Relaxed structures: CuSn4

Films of CuSn4 with (110) faces were cut to different thicknesses. Each has the bulk's composition, and bare surfaces. The in-plane lattice was held at the bulk's, and all atoms relaxed.

The (110) surface of CuSn4 (Ccce), 5.7 Å film, relaxed in PBE:
10
Lattice="6.3963 0 0 0 6.8245 0 0 0 18.0536" pbc="T T F"
Sn 1.493 0.101 6.739
Sn 5.067 3.529 7.621
Sn 4.87 0.253 7.679
Cu 2.966 5.153 8.2
Sn 2.101 2.6 8.282
Sn 1.097 6.363 9.772
Cu 0.232 3.81 9.853
Sn 4.724 1.886 10.375
Sn 4.528 5.434 10.432
Sn 1.705 2.038 11.314

The (110) surface of CuSn4 (Ccce), 8.5 Å film, relaxed in PBE:
15
Lattice="6.3963 0 0 0 6.8245 0 0 0 20.8829" pbc="T T F"
Sn 1.742 0.49 6.835
Sn 5.163 0.435 7.607
Sn 5.388 3.71 7.853
Cu 3.306 5.376 8.036
Sn 2.071 3 8.473
Sn 1.15 6.02 9.497
Sn 4.43 1.918 10.336
Cu 0.127 3.729 10.441
Sn 4.43 5.54 10.547
Sn 1.15 1.438 11.386
Sn 2.071 4.458 12.41
Cu 3.306 2.082 12.847
Sn 5.388 3.748 13.03
Sn 5.163 0.199 13.276
Sn 1.742 0.144 14.048

The (110) surface of CuSn4 (Ccce), 11.3 Å film, relaxed in PBE:
20
Lattice="6.3963 0 0 0 6.8245 0 0 0 23.7123" pbc="T T F"
Sn 1.387 0.343 6.738
Sn 4.784 0.352 7.546
Sn 5.073 3.595 7.801
Cu 2.951 5.267 7.952
Sn 1.906 2.849 8.398
Sn 0.844 6.022 9.49
Sn 4.329 1.872 10.412
Cu 6.325 3.678 10.382
Sn 4.205 5.578 10.408
Sn 1.379 1.546 11.33
Sn 1.819 4.407 12.382
Sn 5.39 0.375 13.305
Cu 3.27 2.275 13.33
Sn 5.265 4.081 13.3
Sn 2.354 6.756 14.223
Sn 1.292 3.104 15.314
Cu 0.247 0.687 15.76
Sn 4.522 2.359 15.911
Sn 4.811 5.602 16.166
Sn 1.812 5.61 16.974
